Relaxed structures: GaAl2BAs4

In GaAl2BAs4, one B atom in 4 was replaced by Si or Ge. All runs used one cell of 32 atoms, in which the atoms and the lattice relaxed.

GaAl2BAs4 (Pm), relaxed in rSCAN (GPAW):
{"group": "Pm", "cell": {"a": 6.357, "b": 3.825, "c": 6.73, "beta": 90.05}, "sites": [["Al", "1a", 0.9959, 0, 0.3416], ["Al", "1b", 0.4951, 0.5, 0.1709], ["As", "1a", 0.1631, 0, 0.6636], ["As", "1a", 0.6125, 0, 0.37], ["As", "1b", 0.1131, 0.5, 0.1606], ["As", "1b", 0.6066, 0.5, 0.8092], ["B", "1a", 0.4962, 0, 0.6648], ["Ga", "1b", 0.9975, 0.5, 0.8194]]}

Si substituting for B in GaAl2BAs4 (Pm), 1 in 4, spin-polarized, relaxed in PBE (VASP):
32
Lattice="-6.4185 0 6.7843 6.4239 0 6.7899 -6.4212 7.9146 -0.0028" pbc="T T T"
As -2.485 2.286 1.244
As 1.013 0 2.257
As -5.349 3.967 2.274
B -3.219 4.079 2.266
As 3.88 0 4.325
As -2.487 3.958 4.262
As -2.429 0 4.463
Al 0.039 0 4.502
Al -6.44 3.962 4.46
Al -0.018 3.953 4.463
Al 3.187 2.027 5.615
Al -3.234 5.887 5.612
As -5.696 1.98 5.657
Al -3.24 2.017 5.655
As 0.728 1.997 5.695
Al -9.661 5.898 5.652
As -5.693 5.918 5.692
Ga -6.399 2.018 7.994
Ga -0.042 2.024 8.013
As -2.483 5.629 8.031
Ga -6.463 5.891 8.01
Ga 0.022 5.897 7.997
As -2.561 1.941 8.13
As -8.982 5.973 8.127
Si 3.284 0 8.944
B -3.247 0 9.073
As 0.879 0 9.051
B -3.216 3.835 9.054
As -5.346 3.948 9.061
As -2.484 3.956 11.049
Al -0.071 0 11.293
As -5.693 5.934 12.444

Si substituting for B in GaAl2BAs4 (Pm), 1 in 4, spin-polarized, relaxed in rSCAN (GPAW):
32
Lattice="-6.3606 0 6.7109 6.3693 0 6.7197 -6.3649 7.8516 -0.0044" pbc="T T T"
As -2.466 2.269 1.235
As 0.994 0 2.232
As -5.312 3.939 2.246
B -3.191 4.056 2.244
As -2.463 3.931 4.23
As 3.855 0 4.293
As -2.407 0 4.409
Al -6.384 3.929 4.414
Al -0.019 3.923 4.418
Al 0.035 0 4.456
As -5.639 1.964 5.593
Al -3.21 1.997 5.591
As 0.727 1.98 5.628
Al 3.161 2.009 5.566
Al -3.204 5.843 5.561
Al -9.575 5.854 5.587
As -5.638 5.871 5.624
Ga -6.349 2 7.904
Ga -0.035 2.007 7.924
Ga -6.4 5.845 7.919
Ga 0.015 5.852 7.909
As -2.529 1.92 8.037
As -2.461 5.583 7.95
As -8.894 5.932 8.032
Si 3.26 0 8.841
B -3.217 0 8.978
As 0.878 0 8.951
B -3.187 3.795 8.959
As -5.307 3.913 8.961
As -2.459 3.92 10.945
Al -0.062 0 11.175
As -5.635 5.887 12.308

Ge substituting for B in GaAl2BAs4 (Pm), 1 in 4, relaxed in PBE (VASP):
32
Lattice="-6.4414 0 6.8161 6.4433 0 6.8184 -6.4423 7.9118 -0.0012" pbc="T T T"
As -2.453 2.371 1.187
As 0.995 0 2.273
As -5.358 3.947 2.291
B -3.226 4.068 2.27
As -2.49 3.935 4.264
As 3.87 0 4.359
Al 0.048 0 4.541
Al -0.017 3.95 4.482
Al -6.459 3.962 4.481
As -2.412 0 4.573
Al 3.193 2.06 5.618
Al -3.249 5.852 5.617
As -5.714 1.978 5.679
Al -3.255 2.018 5.698
As 0.736 2.004 5.73
Al -9.697 5.894 5.697
As -5.706 5.908 5.729
Ga -6.401 2.044 8.023
Ga -0.063 2.022 8.046
As -2.452 5.541 8.004
Ga -6.505 5.89 8.044
Ga 0.041 5.868 8.024
As -2.585 1.942 8.174
As -9.027 5.97 8.173
Ge 3.304 0 8.986
B -3.277 0 9.129
As 0.806 0 9.103
B -3.225 3.844 9.087
As -5.357 3.965 9.108
As -2.489 3.976 11.081
Al -0.1 0 11.352
As -5.713 5.934 12.497

Ge substituting for B in GaAl2BAs4 (Pm), 1 in 4, relaxed in rSCAN (GPAW):
32
Lattice="-6.3845 0 6.7425 6.3866 0 6.745 -6.3856 7.8461 -0.0013" pbc="T T T"
As -2.432 2.339 1.179
As 0.979 0 2.247
B -3.199 4.033 2.248
As -5.321 3.916 2.264
As -2.467 3.907 4.231
As 3.847 0 4.323
Al -6.405 3.927 4.435
Al -0.019 3.919 4.436
As -2.397 0 4.51
Al 0.039 0 4.491
As -5.658 1.963 5.617
Al -3.225 1.998 5.634
Al 3.164 2.036 5.564
Al -9.611 5.848 5.633
Al -3.221 5.81 5.563
As 0.732 1.985 5.661
As -5.654 5.861 5.66
Ga -6.349 2.023 7.935
As -2.431 5.507 7.923
Ga 0.036 5.823 7.936
Ga -0.058 2.005 7.954
Ga -6.444 5.841 7.953
As -2.553 1.926 8.08
As -8.938 5.92 8.078
Ge 3.27 0 8.884
B -3.245 0 9.028
As 0.805 0 9.003
B -3.198 3.813 8.991
As -5.32 3.93 9.008
As -2.466 3.939 10.975
Al -0.091 0 11.234
As -5.657 5.883 12.361
